Relaxed structures: C6H10O6

In C6H10O6 at 6 GPa, every O atom was replaced by S, Se or Te. Each began in the structure of C6H10O6, and the atoms and the lattice relaxed at 6 GPa within its symmetry.

C6H10O6 (C2), at 6 GPa, relaxed in r2SCAN+D3(BJ):
{"group": "C2", "cell": {"a": 14.187, "b": 3.866, "c": 6.434, "beta": 116.2}, "sites": [["C", "4c", 0.0491, 0.6205, 0.9822], ["C", "4c", 0.1096, 0.806, 0.7201], ["C", "4c", 0.1428, 0.6368, 0.2132], ["H", "4c", 0.0526, 0.3677, 0.9091], ["H", "4c", 0.0865, 0.5543, 0.6374], ["H", "4c", 0.0949, 0.9998, 0.5874], ["H", "4c", 0.1924, 0.8017, 0.8424], ["H", "4c", 0.2026, 0.3937, 0.5138], ["O", "4c", 0.0461, 0.8869, 0.8326], ["O", "4c", 0.1369, 0.415, 0.3574], ["O", "4c", 0.2162, 0.8354, 0.2514]]}

C6H10O6 (C2), at 6 GPa, relaxed in r2SCAN+D4:
{"group": "C2", "cell": {"a": 14.196, "b": 3.871, "c": 6.443, "beta": 116.26}, "sites": [["C", "4c", 0.0491, 0.6204, 0.9825], ["C", "4c", 0.1096, 0.8059, 0.7209], ["C", "4c", 0.1428, 0.6368, 0.2136], ["H", "4c", 0.0527, 0.3679, 0.9096], ["H", "4c", 0.0866, 0.5546, 0.6381], ["H", "4c", 0.095, 0.9998, 0.5885], ["H", "4c", 0.1925, 0.8017, 0.8432], ["H", "4c", 0.2026, 0.3937, 0.514], ["O", "4c", 0.0462, 0.8864, 0.8332], ["O", "4c", 0.1368, 0.4154, 0.3576], ["O", "4c", 0.2161, 0.8353, 0.252]]}

C6H10O6 (C2), at 6 GPa, relaxed in HSE06+D3(BJ):
{"group": "C2", "cell": {"a": 14.287, "b": 3.868, "c": 6.447, "beta": 116.43}, "sites": [["C", "4c", 0.0489, 0.624, 0.9833], ["C", "4c", 0.109, 0.8071, 0.7233], ["C", "4c", 0.1422, 0.6351, 0.2147], ["H", "4c", 0.0519, 0.3714, 0.9101], ["H", "4c", 0.0853, 0.5572, 0.6388], ["H", "4c", 0.0947, 0.002, 0.5917], ["H", "4c", 0.1917, 0.7999, 0.8439], ["H", "4c", 0.2007, 0.39, 0.5112], ["O", "4c", 0.0475, 0.8884, 0.8366], ["O", "4c", 0.1355, 0.4153, 0.3575], ["O", "4c", 0.2159, 0.8274, 0.254]]}

C6H10S6 (C2), at 6 GPa, relaxed in r2SCAN+D3(BJ):
{"group": "C2", "cell": {"a": 14.157, "b": 5.05, "c": 6.51, "beta": 103.53}, "sites": [["C", "4c", 0.0476, 0.6407, 0.9637], ["C", "4c", 0.1277, 0.804, 0.6536], ["C", "4c", 0.1354, 0.6155, 0.1483], ["H", "4c", 0.0486, 0.4676, 0.8627], ["H", "4c", 0.0992, 0.6155, 0.5865], ["H", "4c", 0.1283, 0.9398, 0.5251], ["H", "4c", 0.2, 0.7821, 0.7544], ["H", "4c", 0.2055, 0.3688, 0.4538], ["S", "4c", 0.0475, 0.9293, 0.8022], ["S", "4c", 0.1238, 0.3432, 0.297], ["S", "4c", 0.2292, 0.8113, 0.1835]]}

C6H10S6 (C2), at 6 GPa, relaxed in rVV10:
{"group": "C2", "cell": {"a": 14.298, "b": 5.029, "c": 6.571, "beta": 103.84}, "sites": [["C", "4c", 0.0475, 0.6414, 0.9643], ["C", "4c", 0.1259, 0.8037, 0.6514], ["C", "4c", 0.1355, 0.6153, 0.1478], ["H", "4c", 0.048, 0.4674, 0.8623], ["H", "4c", 0.0964, 0.6133, 0.5855], ["H", "4c", 0.1257, 0.9403, 0.5223], ["H", "4c", 0.1985, 0.7803, 0.7503], ["H", "4c", 0.2065, 0.3693, 0.4558], ["S", "4c", 0.0476, 0.9345, 0.8023], ["S", "4c", 0.1248, 0.3404, 0.2986], ["S", "4c", 0.2296, 0.812, 0.1812]]}

C6H10S6 (C2), at 6 GPa, relaxed in r2SCAN+D4:
{"group": "C2", "cell": {"a": 14.185, "b": 5.065, "c": 6.513, "beta": 103.49}, "sites": [["C", "4c", 0.0476, 0.6404, 0.9636], ["C", "4c", 0.1281, 0.8043, 0.6542], ["C", "4c", 0.1351, 0.6152, 0.1481], ["H", "4c", 0.0485, 0.4677, 0.8627], ["H", "4c", 0.0999, 0.6165, 0.5864], ["H", "4c", 0.1288, 0.9405, 0.5264], ["H", "4c", 0.2, 0.7827, 0.7554], ["H", "4c", 0.2052, 0.3686, 0.4527], ["S", "4c", 0.0474, 0.9281, 0.8021], ["S", "4c", 0.1237, 0.3429, 0.2961], ["S", "4c", 0.2286, 0.8109, 0.1838]]}

C6H10S6 (C2), at 6 GPa, relaxed in HSE06+D3(BJ):
{"group": "C2", "cell": {"a": 14.119, "b": 5.011, "c": 6.503, "beta": 103.7}, "sites": [["C", "4c", 0.0475, 0.6408, 0.9638], ["C", "4c", 0.1277, 0.8043, 0.6548], ["C", "4c", 0.1351, 0.615, 0.1481], ["H", "4c", 0.0484, 0.466, 0.8632], ["H", "4c", 0.0997, 0.6135, 0.5887], ["H", "4c", 0.1272, 0.9397, 0.5249], ["H", "4c", 0.2005, 0.7848, 0.755], ["H", "4c", 0.206, 0.3699, 0.4527], ["S", "4c", 0.0477, 0.9296, 0.8028], ["S", "4c", 0.1236, 0.3434, 0.2981], ["S", "4c", 0.2289, 0.811, 0.1828]]}

C6H10Se6 (C2), at 6 GPa, relaxed in r2SCAN+D3(BJ):
{"group": "C2", "cell": {"a": 14.655, "b": 5.31, "c": 6.576, "beta": 101.74}, "sites": [["C", "4c", 0.047, 0.64, 0.9666], ["C", "4c", 0.1287, 0.6172, 0.1457], ["C", "4c", 0.1419, 0.8037, 0.6572], ["H", "4c", 0.0498, 0.4793, 0.8632], ["H", "4c", 0.1214, 0.6124, 0.613], ["H", "4c", 0.1416, 0.9127, 0.518], ["H", "4c", 0.2013, 0.3524, 0.4686], ["H", "4c", 0.2087, 0.8125, 0.7632], ["Se", "4c", 0.0476, 0.9355, 0.7896], ["Se", "4c", 0.1151, 0.3342, 0.3021], ["Se", "4c", 0.2277, 0.818, 0.1804]]}

C6H10Se6 (C2), at 6 GPa, relaxed in rVV10:
{"group": "C2", "cell": {"a": 14.808, "b": 5.324, "c": 6.624, "beta": 101.83}, "sites": [["C", "4c", 0.0469, 0.6428, 0.9672], ["C", "4c", 0.1283, 0.6179, 0.1449], ["C", "4c", 0.1419, 0.8025, 0.6553], ["H", "4c", 0.0492, 0.4836, 0.8615], ["H", "4c", 0.1203, 0.6108, 0.6128], ["H", "4c", 0.142, 0.9101, 0.5154], ["H", "4c", 0.201, 0.3489, 0.4705], ["H", "4c", 0.2086, 0.8101, 0.7612], ["Se", "4c", 0.0484, 0.9426, 0.7883], ["Se", "4c", 0.1147, 0.3302, 0.3015], ["Se", "4c", 0.2284, 0.8183, 0.1795]]}

C6H10Se6 (C2), at 6 GPa, relaxed in r2SCAN+D4:
{"group": "C2", "cell": {"a": 14.676, "b": 5.319, "c": 6.592, "beta": 101.81}, "sites": [["C", "4c", 0.0469, 0.6391, 0.9668], ["C", "4c", 0.1284, 0.617, 0.1459], ["C", "4c", 0.1416, 0.8038, 0.6579], ["H", "4c", 0.0499, 0.4786, 0.8638], ["H", "4c", 0.1217, 0.6125, 0.6142], ["H", "4c", 0.1409, 0.9125, 0.5187], ["H", "4c", 0.2014, 0.3537, 0.468], ["H", "4c", 0.2085, 0.814, 0.7633], ["Se", "4c", 0.0474, 0.9342, 0.7903], ["Se", "4c", 0.1152, 0.3345, 0.3025], ["Se", "4c", 0.2272, 0.8178, 0.1809]]}

C6H10Se6 (C2), at 6 GPa, relaxed in HSE06+D3(BJ):
{"group": "C2", "cell": {"a": 14.557, "b": 5.254, "c": 6.56, "beta": 101.63}, "sites": [["C", "4c", 0.047, 0.6391, 0.9662], ["C", "4c", 0.1286, 0.6165, 0.1453], ["C", "4c", 0.1421, 0.804, 0.6575], ["H", "4c", 0.0501, 0.4761, 0.8635], ["H", "4c", 0.122, 0.61, 0.6147], ["H", "4c", 0.1411, 0.9123, 0.5167], ["H", "4c", 0.2018, 0.3555, 0.4659], ["H", "4c", 0.2095, 0.8148, 0.7625], ["Se", "4c", 0.0479, 0.936, 0.7906], ["Se", "4c", 0.1146, 0.3345, 0.3039], ["Se", "4c", 0.2272, 0.819, 0.1798]]}

C6H10Te6 (C2), at 6 GPa, relaxed in rVV10:
{"group": "C2", "cell": {"a": 16.645, "b": 5.016, "c": 7.369, "beta": 111.19}, "sites": [["C", "4c", 0.0409, 0.6536, 0.9794], ["C", "4c", 0.0972, 0.775, 0.6317], ["C", "4c", 0.1228, 0.5955, 0.1351], ["H", "4c", 0.0309, 0.5404, 0.8455], ["H", "4c", 0.0649, 0.5833, 0.6255], ["H", "4c", 0.077, 0.8616, 0.4861], ["H", "4c", 0.1673, 0.7522, 0.6935], ["H", "4c", 0.2461, 0.4422, 0.4551], ["Te", "4c", 0.061, 0.0382, 0.8213], ["Te", "4c", 0.1439, 0.3095, 0.3584], ["Te", "4c", 0.2356, 0.7662, 0.1312]]}

C6H10Te6 (C2), at 6 GPa, relaxed in r2SCAN+D4:
{"group": "C2", "cell": {"a": 16.153, "b": 5.061, "c": 7.442, "beta": 110.06}, "sites": [["C", "4c", 0.0427, 0.6491, 0.9802], ["C", "4c", 0.0982, 0.7723, 0.638], ["C", "4c", 0.1256, 0.6076, 0.1411], ["H", "4c", 0.0364, 0.5096, 0.8638], ["H", "4c", 0.065, 0.5829, 0.6234], ["H", "4c", 0.0806, 0.8661, 0.4989], ["H", "4c", 0.1693, 0.7505, 0.7024], ["H", "4c", 0.2397, 0.4846, 0.4812], ["Te", "4c", 0.0538, 0.0065, 0.8228], ["Te", "4c", 0.1434, 0.3311, 0.3608], ["Te", "4c", 0.2396, 0.7577, 0.1305]]}

C6H10Te6 (C2), at 6 GPa, relaxed in HSE06+D3(BJ):
{"group": "C2", "cell": {"a": 16.192, "b": 4.974, "c": 7.183, "beta": 110.08}, "sites": [["C", "4c", 0.0418, 0.6656, 0.9767], ["C", "4c", 0.0997, 0.7735, 0.6322], ["C", "4c", 0.1251, 0.6084, 0.138], ["H", "4c", 0.0324, 0.5256, 0.8537], ["H", "4c", 0.0663, 0.5819, 0.6215], ["H", "4c", 0.0821, 0.8617, 0.4858], ["H", "4c", 0.1706, 0.7501, 0.6989], ["H", "4c", 0.2434, 0.4528, 0.4711], ["Te", "4c", 0.0572, 0.0225, 0.8184], ["Te", "4c", 0.1434, 0.3176, 0.3565], ["Te", "4c", 0.2384, 0.7582, 0.1322]]}
